Relaxed structures: ScVP2O8

In ScVP2O8, a fraction x of the P atoms was replaced by As. Every composition used one cell of 24 atoms with 4 of these sites, and the atoms and the lattice relaxed.

ScVP2O8 (C2/m), spin-polarized, relaxed in r2SCAN (VASP):
{"group": "C2/m", "cell": {"a": 7.892, "b": 5.273, "c": 6.48, "beta": 90.76}, "sites": [["O", "4i", 0.2411, 0, 0.549], ["O", "4i", 0.2468, 0.5, 0.0601], ["O", "8j", 0.0337, 0.2582, 0.2597], ["P", "4i", 0.1478, 0.5, 0.258], ["Sc", "2a", 0, 0, 0], ["V", "2c", 0, 0, 0.5]]}

ScVP2O8 (C2/m), spin-polarized, relaxed in PBEsol (Quantum ESPRESSO):
{"group": "C2/m", "cell": {"a": 7.909, "b": 5.281, "c": 6.412, "beta": 90.7}, "sites": [["O", "4i", 0.2395, 0, 0.5448], ["O", "4i", 0.2482, 0.5, 0.0569], ["O", "8j", 0.0335, 0.2573, 0.2604], ["P", "4i", 0.1487, 0.5, 0.2585], ["Sc", "2a", 0, 0, 0], ["V", "2c", 0, 0, 0.5]]}

Sc2V2AsP3O16 (Cm), spin-polarized, relaxed in PBEsol (Quantum ESPRESSO):
{"group": "Cm", "cell": {"a": 15.026, "b": 5.349, "c": 7.968, "beta": 121.41}, "sites": [["As", "2a", 0.1294, 0.5, 0.9791], ["O", "2a", 0.0168, 0.5, 0.7594], ["O", "2a", 0.0278, 0, 0.2841], ["O", "2a", 0.2285, 0, 0.4709], ["O", "2a", 0.2402, 0.5, 0.97], ["O", "2a", 0.2723, 0.5, 0.5281], ["O", "2a", 0.2731, 0, 0.0366], ["O", "2a", 0.4709, 0.5, 0.7244], ["O", "2a", 0.4714, 0, 0.2131], ["O", "4b", 0.1296, 0.2392, 0.1092], ["O", "4b", 0.1309, 0.2421, 0.5968], ["O", "4b", 0.3679, 0.2393, 0.8994], ["O", "4b", 0.3718, 0.2601, 0.4053], ["P", "2a", 0.1297, 0, 0.4824], ["P", "2a", 0.3689, 0, 0.0155], ["P", "2a", 0.3725, 0.5, 0.521], ["Sc", "2a", 0.4965, 0.5, 0.0025], ["Sc", "2a", 0.4994, 0, 0.491], ["V", "2a", 0.2504, 0.5, 0.7442], ["V", "2a", 0.2519, 0, 0.2564]]}

ScVAsPO8 (Cm), spin-polarized, relaxed in r2SCAN (VASP):
{"group": "Cm", "cell": {"a": 7.988, "b": 5.407, "c": 6.494, "beta": 90.63}, "sites": [["As", "2a", 0.3523, 0, 0.7412], ["O", "2a", 0.236, 0, 0.5243], ["O", "2a", 0.2457, 0.5, 0.0616], ["O", "2a", 0.25, 0, 0.9635], ["O", "2a", 0.2568, 0.5, 0.4502], ["O", "4b", 0.0323, 0.2634, 0.2592], ["O", "4b", 0.4766, 0.2589, 0.7403], ["P", "2a", 0.1455, 0.5, 0.2581], ["Sc", "2a", 0.4978, 0.5, 0.0067], ["V", "2a", 0.498, 0.5, 0.4953]]}

ScVAsPO8 (Cm), spin-polarized, relaxed in PBEsol (Quantum ESPRESSO):
{"group": "Cm", "cell": {"a": 8.002, "b": 5.423, "c": 6.418, "beta": 90.51}, "sites": [["As", "2a", 0.3512, 0, 0.7403], ["O", "2a", 0.2335, 0, 0.517], ["O", "2a", 0.2465, 0.5, 0.0579], ["O", "2a", 0.2486, 0, 0.9689], ["O", "2a", 0.2586, 0.5, 0.4541], ["O", "4b", 0.0313, 0.2632, 0.2604], ["O", "4b", 0.4784, 0.2614, 0.7393], ["P", "2a", 0.1461, 0.5, 0.2587], ["Sc", "2a", 0.4975, 0.5, 0.0083], ["V", "2a", 0.4984, 0.5, 0.4955]]}

Sc2V2As3PO16 (Cm), spin-polarized, relaxed in PBEsol (Quantum ESPRESSO):
{"group": "Cm", "cell": {"a": 15.128, "b": 5.477, "c": 8.102, "beta": 121.97}, "sites": [["As", "2a", 0.1269, 0, 0.4773], ["As", "2a", 0.1334, 0.5, 0.9858], ["As", "2a", 0.3702, 0, 0.0183], ["O", "2a", 0.0152, 0, 0.2567], ["O", "2a", 0.018, 0.5, 0.7713], ["O", "2a", 0.24, 0, 0.4771], ["O", "2a", 0.2421, 0.5, 0.9707], ["O", "2a", 0.2607, 0, 0.0304], ["O", "2a", 0.2721, 0.5, 0.529], ["O", "2a", 0.4715, 0.5, 0.7148], ["O", "2a", 0.4817, 0, 0.2392], ["O", "4b", 0.1285, 0.2584, 0.606], ["O", "4b", 0.1322, 0.2423, 0.112], ["O", "4b", 0.369, 0.2638, 0.4027], ["O", "4b", 0.3704, 0.2546, 0.8888], ["P", "2a", 0.3701, 0.5, 0.5164], ["Sc", "2a", 0.4964, 0, 0.5027], ["Sc", "2a", 0.4994, 0.5, 0.9904], ["V", "2a", 0.2504, 0.5, 0.744], ["V", "2a", 0.2518, 0, 0.2567]]}

ScVAs2O8 (C2/m), spin-polarized, relaxed in r2SCAN (VASP):
{"group": "C2/m", "cell": {"a": 8.144, "b": 5.52, "c": 6.503, "beta": 90.48}, "sites": [["As", "4i", 0.1469, 0.5, 0.2594], ["O", "4i", 0.236, 0, 0.526], ["O", "4i", 0.2488, 0, 0.9604], ["O", "8j", 0.0233, 0.2464, 0.2594], ["Sc", "2a", 0, 0, 0], ["V", "2c", 0, 0, 0.5]]}

ScVAs2O8 (C2/m), spin-polarized, relaxed in PBEsol (Quantum ESPRESSO):
{"group": "C2/m", "cell": {"a": 8.174, "b": 5.539, "c": 6.418, "beta": 90.28}, "sites": [["As", "4i", 0.148, 0.5, 0.2607], ["O", "4i", 0.2328, 0, 0.5188], ["O", "4i", 0.2472, 0, 0.9656], ["O", "8j", 0.021, 0.2448, 0.2608], ["Sc", "2a", 0, 0, 0], ["V", "2c", 0, 0, 0.5]]}
